Relaxed structures: BaGa2As2

Films of BaGa2As2 with (010) faces were cut to different thicknesses. Each has the bulk's composition, and bare surfaces. The in-plane lattice was held at the bulk's, and all atoms relaxed.

BaGa2As2 (P21/c), relaxed in PBE (GPAW):
{"group": "P2_1/c", "cell": {"a": 7.626, "b": 10.122, "c": 7.719, "beta": 115.61}, "sites": [["As", "4e", 0.2154, 0.1073, 0.5286], ["As", "4e", 0.2631, 0.6779, 0.455], ["Ba", "4e", 0.4185, 0.1068, 0.2179], ["Ga", "4e", 0.0515, 0.7129, 0.6327], ["Ga", "4e", 0.0631, 0.0152, 0.7405]]}

The (010) surface of BaGa2As2 (P21/c), 5.1 Å film, relaxed in PBE (GPAW):
10
Lattice="7.7194 -0.002 0 -3.294 6.8772 0 0 0 17.3073" pbc="T T F"
As 1.434 4.865 7.135
Ga -0.435 6.626 7.053
Ba 3.966 2.873 7.186
Ga 3.269 6.171 7.951
As -2.191 5.26 8.572
As 6.616 1.615 8.735
Ga 1.156 0.704 9.356
Ba 0.459 4.002 10.121
As 2.991 2.01 10.172
Ga 4.86 0.25 10.254

The (010) surface of BaGa2As2 (P21/c), 10.1 Å film, relaxed in PBE (GPAW):
20
Lattice="7.7194 -0.002 0 -3.294 6.8772 0 0 0 22.366" pbc="T T F"
As 1.657 4.811 6.933
Ga 0.031 6.471 7.065
As -0.62 1.674 7.563
Ba 4.202 2.944 7.635
Ga 1.383 0.639 8.467
Ga 2.774 6.488 8.574
As 4.916 5.441 9.582
Ba 0.239 3.922 9.894
As 2.709 1.722 10.368
Ga 4.836 0.264 10.746
Ga 0.976 0.265 11.62
As 6.569 1.721 11.998
Ba 4.098 3.921 12.472
As 1.056 5.442 12.784
Ga -1.086 6.489 13.792
Ga 5.243 0.638 13.899
Ba 0.342 2.945 14.731
As 3.24 1.673 14.803
Ga 3.891 6.47 15.301
As -2.202 4.812 15.433

The (010) surface of BaGa2As2 (P21/c), 15.2 Å film, relaxed in PBE (GPAW):
30
Lattice="7.7194 -0.002 0 -3.294 6.8772 0 0 0 27.4246" pbc="T T F"
As 1.716 4.806 6.872
Ga 0.106 6.46 7.112
As -0.551 1.648 7.486
Ba 4.25 2.924 7.666
Ga 1.424 0.634 8.476
Ga 2.789 6.511 8.539
As 4.891 5.45 9.617
Ba 0.267 3.899 9.85
As 2.724 1.757 10.403
Ga 4.83 0.257 10.716
Ga 0.887 0.342 11.529
As 6.521 1.751 11.954
Ba 4.138 3.983 12.582
As 1.108 5.379 12.676
Ga -1.054 6.431 13.521
Ga 5.48 0.444 13.904
As 3.317 1.496 14.749
Ba 0.287 2.892 14.842
As -2.095 5.124 15.471
Ga 3.538 6.533 15.896
Ga -0.405 6.618 16.709
As 1.702 5.118 17.022
Ba 4.158 2.976 17.575
As -0.466 1.425 17.808
Ga 1.636 0.364 18.885
Ga 3.002 6.241 18.949
Ba 0.176 3.951 19.758
As 4.976 5.227 19.938
Ga 4.32 0.415 20.312
As 2.71 2.069 20.553

The (010) surface of BaGa2As2 (P21/c), 20.2 Å film, relaxed in PBE (GPAW):
40
Lattice="7.7194 -0.002 0 -3.294 6.8772 0 0 0 32.4833" pbc="T T F"
As 1.707 4.81 6.854
Ga 0.099 6.46 7.125
As -0.56 1.644 7.468
Ba 4.236 2.922 7.677
Ga 1.407 0.636 8.479
Ga 2.774 6.515 8.529
As 4.869 5.457 9.625
Ba 0.25 3.9 9.833
As 2.699 1.765 10.41
Ga 4.802 0.263 10.701
Ga 0.859 0.356 11.533
As 6.492 1.763 11.929
Ba 4.117 3.993 12.587
As 1.079 5.384 12.65
Ga -1.074 6.431 13.526
Ga 5.487 0.432 13.879
As 3.335 1.494 14.76
Ba 0.273 2.894 14.82
As -2.123 5.091 15.478
Ga 3.527 6.543 15.886
Ga -0.332 6.544 16.598
As 1.737 5.09 17.005
As -0.524 1.495 17.724
Ba 4.132 2.893 17.664
Ga 1.627 0.433 18.605
Ga 2.786 6.429 18.957
As 4.938 5.383 19.833
Ba 0.257 3.994 19.897
As 2.632 1.764 20.554
Ga 4.718 0.355 20.951
Ga 0.942 0.265 21.782
As 6.559 1.764 22.073
Ba 4.109 3.899 22.651
As 1.01 5.458 22.858
Ga 5.267 0.635 24.004
Ga -1.085 6.516 23.955
Ba 0.376 2.923 24.806
As 3.299 1.643 25.015
Ga 3.958 6.459 25.358
As -2.152 4.811 25.629
